Crystal record: Y2Zr2Se7 (C2/m)

Y2Zr2Se7 was built from Gd2Zr2O7 (C2/m) by replacing Gd by Er, then replacing Er by Y, then replacing O by Se.

How was it computed?
VASP relaxed the cell in HSE06, with PBE PAW potentials (Se, Y_sv, Zr_sv), a 520 eV cutoff, Gaussian smearing of 0.02 eV, 25% exact exchange screened at 0.2 1/Å, and energies, forces and stresses corrected to twice the k-points along each axis by r2SCAN's change. A copy was also relaxed with r2SCAN (VASP) and the machine-learned potential MACE-MPA-0.

Computing times, on virtual CPUs of a shared Intel Xeon server
Method | k-points | One run
HSE06 (VASP) | 3×3×3 | not given
r2SCAN (VASP) | 4×4×4 | not given
TASK (GPAW) | 4×4×4 | 7.9 min on 8 CPUs
SCAN0 (VASP) | 2×2×2 | not given
MACE-MPA-0 | n/a | under 1 s on 1 CPU
One run is the wall time to compute the 11-atom cell from scratch, at fixed geometry with those k-points, plus any analysis of its bands, orbitals and charges, which differs between methods. Semilocal runs correct the energies, forces and stresses of HSE06 (VASP) for a coarse k-mesh, and a single run's time leaves them out.

The HSE06 k-mesh is coarse, which can put its gap about 0.05 eV off.

What does the calculation predict?
Band gap (eV): HSE06 gives 1.93, r2SCAN gives 1.43
Formation energy (eV/atom): HSE06 gives −1.655, r2SCAN gives −1.685, MACE-MPA-0 gives −1.434
Volume per atom (Å³): HSE06 gives 32.38, r2SCAN gives 32.43, MACE-MPA-0 gives 33.21
Bulk modulus (GPa): MACE-MPA-0 gives 32

In HSE06 the gap is direct. SCAN0 typically makes a semiconductor's gap 0.7 eV too wide. The hybrid SCAN0 in the program VASP disagrees on the band gap, giving 2.79 eV. PBEsol in the program VASP disagrees on the band gap, giving 0.88 eV.

What is known of its stability?
At 0 K, MACE-MPA-0 finds no imaginary vibration at the zone centre.

Where are the atoms?
{"space_group": "C2/m (No. 12)", "abc_angstrom": [8.353, 12.242, 7.019], "angles": [90, 97.04, 90], "sites": [["Se", "2c", 0, 0, 0.5], ["Se", "4i", 0.5771, 0, 0.2575], ["Se", "8j", 0.2338, 0.1842, 0.2181], ["Zr", "4i", 0.2728, 0, 0.3881], ["Y", "4g", 0, 0.313, 0]]}